Relaxed structures: Rb3TlCl4

In Rb3TlCl4, a fraction x of the Rb atoms was replaced by Cs. Every composition used one cell of 8 atoms with 3 of these sites, and the atoms and the lattice relaxed.

Rb3TlCl4 (I4/mmm), relaxed in r2SCAN+D3(BJ)-ATM:
{"group": "I4/mmm", "cell": {"a": 6.521, "c": 13.042}, "sites": [["Cl", "4c", 0, 0.5, 0], ["Cl", "4e", 0, 0, 0.2533], ["Rb", "2a", 0, 0, 0], ["Rb", "4d", 0, 0.5, 0.25], ["Tl", "2b", 0, 0, 0.5]]}

CsRb2TlCl4 (I4/mmm), relaxed in PBEsol:
{"group": "I4/mmm", "cell": {"a": 6.592, "c": 13.129}, "sites": [["Cl", "4c", 0, 0.5, 0], ["Cl", "4e", 0, 0, 0.2616], ["Cs", "2a", 0, 0, 0], ["Rb", "4d", 0, 0.5, 0.25], ["Tl", "2b", 0, 0, 0.5]]}

CsRb2TlCl4 (I4/mmm), relaxed in r2SCAN+D3(BJ)-ATM:
{"group": "I4/mmm", "cell": {"a": 6.643, "c": 13.228}, "sites": [["Cl", "4c", 0, 0.5, 0], ["Cl", "4e", 0, 0, 0.2612], ["Cs", "2a", 0, 0, 0], ["Rb", "4d", 0, 0.5, 0.25], ["Tl", "2b", 0, 0, 0.5]]}

Cs2RbTlCl4 (I4/mmm), relaxed in PBEsol:
{"group": "I4/mmm", "cell": {"a": 6.681, "c": 13.374}, "sites": [["Cl", "4c", 0, 0.5, 0], ["Cl", "4e", 0, 0, 0.2588], ["Cs", "4d", 0, 0.5, 0.25], ["Rb", "2a", 0, 0, 0], ["Tl", "2b", 0, 0, 0.5]]}

Cs2RbTlCl4 (I4/mmm), relaxed in r2SCAN+D3(BJ)-ATM:
{"group": "I4/mmm", "cell": {"a": 6.743, "c": 13.483}, "sites": [["Cl", "4c", 0, 0.5, 0], ["Cl", "4e", 0, 0, 0.2565], ["Cs", "4d", 0, 0.5, 0.25], ["Rb", "2a", 0, 0, 0], ["Tl", "2b", 0, 0, 0.5]]}

Cs3TlCl4 (I4/mmm), relaxed in PBEsol:
{"group": "I4/mmm", "cell": {"a": 6.764, "c": 13.498}, "sites": [["Cl", "4c", 0, 0.5, 0], ["Cl", "4e", 0, 0, 0.2654], ["Cs", "2a", 0, 0, 0], ["Cs", "4d", 0, 0.5, 0.25], ["Tl", "2b", 0, 0, 0.5]]}

Cs3TlCl4 (I4/mmm), relaxed in r2SCAN+D3(BJ)-ATM:
{"group": "I4/mmm", "cell": {"a": 6.833, "c": 13.631}, "sites": [["Cl", "4c", 0, 0.5, 0], ["Cl", "4e", 0, 0, 0.2649], ["Cs", "2a", 0, 0, 0], ["Cs", "4d", 0, 0.5, 0.25], ["Tl", "2b", 0, 0, 0.5]]}
